Relaxed structures: InGa2AlSb4

In InGa2AlSb4, one In atom in 4 was replaced by Zn, Cd or Pb. All runs used one cell of 32 atoms, in which the atoms and the lattice relaxed.

InGa2AlSb4 (P-4m2), relaxed in HSE06 (our DFT code):
{"group": "P-4m2", "cell": {"a": 4.414, "c": 12.53}, "sites": [["Al", "1b", 0.5, 0.5, 0], ["Ga", "2e", 0, 0, 0.2427], ["In", "1c", 0.5, 0.5, 0.5], ["Sb", "2g", 0, 0.5, 0.3627], ["Sb", "2g", 0, 0.5, 0.8785]]}

InGa2AlSb4 (P-4m2), relaxed in LDA (CP2K):
{"group": "P-4m2", "cell": {"a": 4.364, "c": 12.335}, "sites": [["Al", "1b", 0.5, 0.5, 0], ["Ga", "2e", 0, 0, 0.2428], ["In", "1c", 0.5, 0.5, 0.5], ["Sb", "2g", 0, 0.5, 0.3626], ["Sb", "2g", 0, 0.5, 0.8783]]}

Zn substituting for In in InGa2AlSb4 (P-4m2), 1 in 4, relaxed in r2SCAN (our DFT code):
{"group": "I-4m2", "cell": {"a": 8.761, "c": 25.045}, "sites": [["Al", "2a", 0, 0, 0], ["Al", "2b", 0, 0, 0.5], ["Al", "4f", 0, 0.5, 0.5012], ["Ga", "16j", 0.2454, 0.2512, 0.3772], ["In", "2d", 0, 0.5, 0.75], ["In", "4e", 0, 0, 0.252], ["Sb", "8i", 0, 0.248, 0.8188], ["Sb", "8i", 0, 0.2484, 0.5621], ["Sb", "8i", 0, 0.2508, 0.0608], ["Sb", "8i", 0, 0.2643, 0.3152], ["Zn", "2c", 0, 0.5, 0.25]]}

Zn substituting for In in InGa2AlSb4 (P-4m2), 1 in 4, relaxed in PBEsol (our DFT code):
{"group": "I-4m2", "cell": {"a": 8.726, "c": 24.921}, "sites": [["Al", "2a", 0, 0, 0], ["Al", "2b", 0, 0, 0.5], ["Al", "4f", 0, 0.5, 0.5012], ["Ga", "16j", 0.2452, 0.2512, 0.377], ["In", "2d", 0, 0.5, 0.75], ["In", "4e", 0, 0, 0.2522], ["Sb", "8i", 0, 0.2478, 0.8187], ["Sb", "8i", 0, 0.2483, 0.5623], ["Sb", "8i", 0, 0.2508, 0.061], ["Sb", "8i", 0, 0.265, 0.3148], ["Zn", "2c", 0, 0.5, 0.25]]}

Zn substituting for In in InGa2AlSb4 (P-4m2), 1 in 4, relaxed in HSE06 (our DFT code):
{"group": "I-4m2", "cell": {"a": 8.756, "c": 25.108}, "sites": [["Al", "2a", 0, 0, 0], ["Al", "2b", 0, 0, 0.5], ["Al", "4f", 0, 0.5, 0.5009], ["Ga", "16j", 0.246, 0.2509, 0.3774], ["In", "2d", 0, 0.5, 0.75], ["In", "4e", 0, 0, 0.2517], ["Sb", "8i", 0, 0.2483, 0.8186], ["Sb", "8i", 0, 0.2488, 0.5617], ["Sb", "8i", 0, 0.2505, 0.0608], ["Sb", "8i", 0, 0.263, 0.3157], ["Zn", "2c", 0, 0.5, 0.25]]}

Zn substituting for In in InGa2AlSb4 (P-4m2), 1 in 4, relaxed in LDA (CP2K):
{"group": "I-4m2", "cell": {"a": 8.65, "c": 24.704}, "sites": [["Al", "2a", 0, 0, 0], ["Al", "2b", 0, 0, 0.5], ["Al", "4f", 0, 0.5, 0.5012], ["Ga", "16j", 0.2453, 0.2511, 0.3771], ["In", "2d", 0, 0.5, 0.75], ["In", "4e", 0, 0, 0.2521], ["Sb", "8i", 0, 0.2479, 0.8187], ["Sb", "8i", 0, 0.2484, 0.5622], ["Sb", "8i", 0, 0.2508, 0.0609], ["Sb", "8i", 0, 0.2649, 0.3148], ["Zn", "2c", 0, 0.5, 0.25]]}

Cd substituting for In in InGa2AlSb4 (P-4m2), 1 in 4, relaxed in r2SCAN (our DFT code):
{"group": "I-4m2", "cell": {"a": 8.786, "c": 25.225}, "sites": [["Al", "2a", 0, 0, 0], ["Al", "2b", 0, 0, 0.5], ["Al", "4f", 0, 0.5, 0.0011], ["Cd", "2c", 0, 0.5, 0.25], ["Ga", "16j", 0.2485, 0.2491, 0.6215], ["In", "2d", 0, 0.5, 0.75], ["In", "4e", 0, 0, 0.2509], ["Sb", "8i", 0, 0.249, 0.0614], ["Sb", "8i", 0, 0.2494, 0.8187], ["Sb", "8i", 0, 0.2514, 0.5602], ["Sb", "8i", 0, 0.2533, 0.3192]]}

Cd substituting for In in InGa2AlSb4 (P-4m2), 1 in 4, relaxed in PBEsol (our DFT code):
{"group": "I-4m2", "cell": {"a": 8.752, "c": 25.092}, "sites": [["Al", "2a", 0, 0, 0], ["Al", "2b", 0, 0, 0.5], ["Al", "4f", 0, 0.5, 0.0011], ["Cd", "2c", 0, 0.5, 0.25], ["Ga", "16j", 0.2485, 0.2489, 0.6217], ["In", "2d", 0, 0.5, 0.75], ["In", "4e", 0, 0, 0.2512], ["Sb", "8i", 0, 0.249, 0.0616], ["Sb", "8i", 0, 0.2492, 0.8185], ["Sb", "8i", 0, 0.2514, 0.5604], ["Sb", "8i", 0, 0.2543, 0.3188]]}

Cd substituting for In in InGa2AlSb4 (P-4m2), 1 in 4, relaxed in HSE06 (our DFT code):
{"group": "I-4m2", "cell": {"a": 8.774, "c": 25.305}, "sites": [["Al", "2a", 0, 0, 0], ["Al", "2b", 0, 0, 0.5], ["Al", "4f", 0, 0.5, 0.0012], ["Cd", "2c", 0, 0.5, 0.25], ["Ga", "16j", 0.2484, 0.2495, 0.6214], ["In", "2d", 0, 0.5, 0.75], ["In", "4e", 0, 0, 0.2506], ["Sb", "8i", 0, 0.2489, 0.0612], ["Sb", "8i", 0, 0.2497, 0.8185], ["Sb", "8i", 0, 0.2515, 0.56], ["Sb", "8i", 0, 0.2526, 0.3194]]}

Cd substituting for In in InGa2AlSb4 (P-4m2), 1 in 4, relaxed in LDA (CP2K):
{"group": "I-4m2", "cell": {"a": 8.678, "c": 24.859}, "sites": [["Al", "2a", 0, 0, 0], ["Al", "2b", 0, 0, 0.5], ["Al", "4f", 0, 0.5, 0.0011], ["Cd", "2c", 0, 0.5, 0.25], ["Ga", "16j", 0.2485, 0.249, 0.6216], ["In", "2d", 0, 0.5, 0.75], ["In", "4e", 0, 0, 0.251], ["Sb", "8i", 0, 0.249, 0.0615], ["Sb", "8i", 0, 0.2493, 0.8185], ["Sb", "8i", 0, 0.2514, 0.5603], ["Sb", "8i", 0, 0.2538, 0.3189]]}

Pb substituting for In in InGa2AlSb4 (P-4m2), 1 in 4, relaxed in r2SCAN (our DFT code):
{"group": "I-4m2", "cell": {"a": 8.866, "c": 25.205}, "sites": [["Al", "2a", 0, 0, 0], ["Al", "2b", 0, 0, 0.5], ["Al", "4f", 0, 0.5, 0.0019], ["Ga", "16j", 0.2474, 0.252, 0.8798], ["In", "2d", 0, 0.5, 0.75], ["In", "4e", 0, 0, 0.2489], ["Pb", "2c", 0, 0.5, 0.25], ["Sb", "8i", 0, 0.2389, 0.3221], ["Sb", "8i", 0, 0.2488, 0.0613], ["Sb", "8i", 0, 0.2515, 0.8189], ["Sb", "8i", 0, 0.2523, 0.5593]]}

Pb substituting for In in InGa2AlSb4 (P-4m2), 1 in 4, relaxed in PBEsol (our DFT code):
{"group": "I-4m2", "cell": {"a": 8.845, "c": 25.027}, "sites": [["Al", "2a", 0, 0, 0], ["Al", "2b", 0, 0, 0.5], ["Al", "4f", 0, 0.5, 0.0011], ["Ga", "16j", 0.2474, 0.2511, 0.8796], ["In", "2d", 0, 0.5, 0.75], ["In", "4e", 0, 0, 0.2484], ["Pb", "2c", 0, 0.5, 0.25], ["Sb", "8i", 0, 0.2395, 0.3215], ["Sb", "8i", 0, 0.2494, 0.0611], ["Sb", "8i", 0, 0.2512, 0.5599], ["Sb", "8i", 0, 0.2517, 0.8189]]}

Pb substituting for In in InGa2AlSb4 (P-4m2), 1 in 4, relaxed in HSE06 (our DFT code):
{"group": "I-4m2", "cell": {"a": 8.854, "c": 25.249}, "sites": [["Al", "2a", 0, 0, 0], ["Al", "2b", 0, 0, 0.5], ["Al", "4f", 0, 0.5, 0.002], ["Ga", "16j", 0.2473, 0.2522, 0.8797], ["In", "2d", 0, 0.5, 0.75], ["In", "4e", 0, 0, 0.2489], ["Pb", "2c", 0, 0.5, 0.25], ["Sb", "8i", 0, 0.2394, 0.3217], ["Sb", "8i", 0, 0.2487, 0.0613], ["Sb", "8i", 0, 0.2515, 0.8187], ["Sb", "8i", 0, 0.2525, 0.5592]]}

Pb substituting for In in InGa2AlSb4 (P-4m2), 1 in 4, relaxed in LDA (CP2K):
{"group": "I-4m2", "cell": {"a": 8.765, "c": 24.77}, "sites": [["Al", "2a", 0, 0, 0], ["Al", "2b", 0, 0, 0.5], ["Al", "4f", 0, 0.5, 0.0003], ["Ga", "16j", 0.2479, 0.2502, 0.8794], ["In", "2d", 0, 0.5, 0.75], ["In", "4e", 0, 0, 0.2483], ["Pb", "2c", 0, 0.5, 0.25], ["Sb", "8i", 0, 0.2422, 0.3206], ["Sb", "8i", 0, 0.25, 0.0607], ["Sb", "8i", 0, 0.2503, 0.5603], ["Sb", "8i", 0, 0.2517, 0.8189]]}
